Monoclinic Li2ZnGeS2Se2 from first principles

Li2ZnGeS2Se2 was derived from Cu2HgGeS2Se2 (C2) by replacing Cu by Li, then replacing Hg by Zn.

We optimised the atoms and lattice with plane-wave r2SCAN in our DFT code, keeping the symmetry. We then ran the hybrid HSE06 (VASP) on the result. For comparison we relaxed it with PBEsol (our DFT code).

Computing times, on virtual CPUs of a shared AMD EPYC server
Method | k-points | One run
r2SCAN (our DFT code) | 5×5×5 | 1.7 min on 1 CPU
PBEsol (our DFT code) | 5×5×5 | 48 s on 1 CPU
MS2 (GPAW) | 5×5×5 | not given
MS-PBEl (VASP) | 5×5×5 | not given
DD-PBE0 (VASP) | 3×3×3 | not given
HSE06 (VASP) | 3×3×3 | not given
One run is the wall time to compute the 8-atom cell from scratch, at fixed geometry with those k-points, plus any analysis of its bands, orbitals and charges, which differs between methods. One run of DD-PBE0 (VASP) leaves out the run for its permittivity. Semilocal runs correct the energies, forces and stresses of HSE06 (VASP) for a coarse k-mesh, and a single run's time leaves them out.

The formation energy's elemental references include the S8 molecule. The HSE06 k-mesh is coarse, which can put its gap about 0.05 eV off.

The crystal is monoclinic (C2). Its primitive cell in JSON:
{"lattice_angstrom": [[6.3756, -2.7127, 0.2822], [6.3756, 2.7127, 0.2822], [-2.4662, 0.0, 4.8097]], "species": ["S", "S", "Li", "Li", "Ge", "Se", "Se", "Zn"], "fractional": [[0.8687, 0.3595, 0.3731], [0.6405, 0.1313, 0.6269], [0.2477, 0.252, 0.2779], [0.748, 0.7523, 0.7221], [0.9863, 0.0137, 0.5], [0.3596, 0.8878, 0.8634], [0.1122, 0.6404, 0.1366], [0.5059, 0.4941, 0.0]]}

At 0 K, r2SCAN finds no imaginary vibration at the zone centre.

Property | Method and value
Band gap (eV) | r2SCAN gives 2.14, HSE06 gives 2.80, PBEsol gives 1.62
Formation energy (eV/atom) | r2SCAN gives −0.962, PBEsol gives −0.816
Volume per atom (Å³) | r2SCAN gives 21.27, PBEsol gives 20.90
Mean static permittivity | r2SCAN gives 7.9, PBEsol gives 8.5
Bulk modulus (GPa) | PBEsol gives 44
Mean electronic permittivity | r2SCAN gives 5.14, PBEsol gives 5.85

In r2SCAN the valence edge is mainly Se p and S p.